Computed properties of WMo3Pt2Ag2 (Pm)

The starting structure is that of MoPt (Amm2), with 1/2 of the Pt replaced by Ag and 1/4 of the Mo replaced by W in one ordered arrangement.

Method
PBEsol: plane-wave DFT (VASP), gave the structure
SevenNet-0: machine-learned potential, relaxed for itself

Computing times, on virtual CPUs of a shared server
Method | k-points | One run
PBEsol (VASP) | 7×8×7 | 2.4 min on 4 CPUs
r2SCAN (VASP) | 7×8×7 | 3.3 min on 6 CPUs
SevenNet-0 | n/a | under 1 s on 1 CPU
One run is the wall time to compute the 8-atom cell from scratch, at fixed geometry with those k-points, plus any analysis of its bands, orbitals and charges, which differs between methods.

The density of states is a broadened average over interpolated bands, and can be 20% or more from the value at the Fermi level itself. The k-mesh alone can make changes of about 3% in the density of states, so its trend here is hardly resolved.

Structure
The crystal is monoclinic (Pm). Its primitive cell in POSCAR format:
WMo3Pt2Ag2
1.0
5.5712 0 0.0529
0 4.5032 0
-2.7118 0 4.8885
Mo Ag W Pt
3 2 1 2
Direct
0.3251 0 0.6527
0.6687 0.5 0.3449
0.824 0 0.6558
0.6683 0.5 0.8426
0.1702 0.5 0.838
0.3423 0 0.1778
0.8358 0 0.1565
0.1659 0.5 0.3315

Properties
Method | Formation energy (eV/atom) | Bulk modulus (GPa) | Density of states within 0.4 eV of E_F (states/eV per atom)
PBEsol | 0.181 | n/a | 0.81
SevenNet-0 | 0.084 | 188 | n/a

Stability
At 0 K, SevenNet-0 finds no imaginary vibration in a supercell of 64 atoms. In PBEsol it is unstable against its elements.